Relaxed structures: Ti4NbCo5

Hydrostatic pressure was applied to Ti4NbCo5. The atoms and the lattice relaxed at each pressure.

Ti4NbCo5 (P4/mmm), at 4 GPa, spin-polarized, relaxed in PBEsol (VASP):
{"group": "P4/mmm", "cell": {"a": 2.865, "c": 15.271}, "sites": [["Co", "1d", 0.5, 0.5, 0.5], ["Co", "2h", 0.5, 0.5, 0.118], ["Co", "2h", 0.5, 0.5, 0.3041], ["Nb", "1a", 0, 0, 0], ["Ti", "2g", 0, 0, 0.2064], ["Ti", "2g", 0, 0, 0.4026]]}

Ti4NbCo5 (P4/mmm), at 8 GPa, spin-polarized, relaxed in PBEsol (VASP):
{"group": "P4/mmm", "cell": {"a": 2.847, "c": 15.189}, "sites": [["Co", "1d", 0.5, 0.5, 0.5], ["Co", "2h", 0.5, 0.5, 0.1179], ["Co", "2h", 0.5, 0.5, 0.3041], ["Nb", "1a", 0, 0, 0], ["Ti", "2g", 0, 0, 0.2066], ["Ti", "2g", 0, 0, 0.4027]]}

Ti4NbCo5 (P4/mmm), at 12 GPa, spin-polarized, relaxed in PBEsol (VASP):
{"group": "P4/mmm", "cell": {"a": 2.831, "c": 15.114}, "sites": [["Co", "1d", 0.5, 0.5, 0.5], ["Co", "2h", 0.5, 0.5, 0.1178], ["Co", "2h", 0.5, 0.5, 0.3041], ["Nb", "1a", 0, 0, 0], ["Ti", "2g", 0, 0, 0.2067], ["Ti", "2g", 0, 0, 0.4027]]}

Ti4NbCo5 (P4/mmm), at 16 GPa, spin-polarized, relaxed in PBEsol (VASP):
{"group": "P4/mmm", "cell": {"a": 2.815, "c": 15.045}, "sites": [["Co", "1d", 0.5, 0.5, 0.5], ["Co", "2h", 0.5, 0.5, 0.1177], ["Co", "2h", 0.5, 0.5, 0.3041], ["Nb", "1a", 0, 0, 0], ["Ti", "2g", 0, 0, 0.2068], ["Ti", "2g", 0, 0, 0.4028]]}
